Relaxed structures: SrCu2O3

Shear strain was applied to SrCu2O3 between [001] and [010]. The strain is the decrease of the right angle between them, in hundredths of a radian. Only the atoms relaxed in the strained cells.

SrCu2O3 (Cmmm), +1.2% shear strain between [001] and [010], relaxed in r2SCAN (VASP):
{"group": "C2/m", "cell": {"a": 11.504, "b": 3.932, "c": 3.516, "beta": 90.69}, "sites": [["Cu", "4i", 0.1654, 0.5, 0.5023], ["O", "2d", 0, 0.5, 0.5], ["O", "4i", 0.1699, 0, 0.5028], ["Sr", "2a", 0, 0, 0]]}

SrCu2O3 (Cmmm), +1.2% shear strain between [001] and [010], relaxed in PBEsol (VASP):
{"group": "C2/m", "cell": {"a": 11.453, "b": 3.915, "c": 3.5, "beta": 90.69}, "sites": [["Cu", "4i", 0.1651, 0.5, 0.5025], ["O", "2d", 0, 0.5, 0.5], ["O", "4i", 0.1699, 0, 0.5025], ["Sr", "2a", 0, 0, 0]]}

SrCu2O3 (Cmmm), +2.4% shear strain between [001] and [010], relaxed in r2SCAN (VASP):
{"group": "C2/m", "cell": {"a": 11.504, "b": 3.932, "c": 3.516, "beta": 91.38}, "sites": [["Cu", "4i", 0.1654, 0.5, 0.5045], ["O", "2d", 0, 0.5, 0.5], ["O", "4i", 0.1699, 0, 0.5053], ["Sr", "2a", 0, 0, 0]]}

SrCu2O3 (Cmmm), +2.4% shear strain between [001] and [010], relaxed in PBEsol (VASP):
{"group": "C2/m", "cell": {"a": 11.454, "b": 3.915, "c": 3.5, "beta": 91.38}, "sites": [["Cu", "4i", 0.1651, 0.5, 0.5051], ["O", "2d", 0, 0.5, 0.5], ["O", "4i", 0.17, 0, 0.5053], ["Sr", "2a", 0, 0, 0]]}

SrCu2O3 (Cmmm), +3.6% shear strain between [001] and [010], relaxed in r2SCAN (VASP):
{"group": "C2/m", "cell": {"a": 11.505, "b": 3.932, "c": 3.516, "beta": 92.06}, "sites": [["Cu", "4i", 0.1654, 0.5, 0.5071], ["O", "2d", 0, 0.5, 0.5], ["O", "4i", 0.17, 0, 0.5084], ["Sr", "2a", 0, 0, 0]]}

SrCu2O3 (Cmmm), +3.6% shear strain between [001] and [010], relaxed in PBEsol (VASP):
{"group": "C2/m", "cell": {"a": 11.455, "b": 3.915, "c": 3.501, "beta": 92.06}, "sites": [["Cu", "4i", 0.1651, 0.5, 0.5075], ["O", "2d", 0, 0.5, 0.5], ["O", "4i", 0.1701, 0, 0.5076], ["Sr", "2a", 0, 0, 0]]}
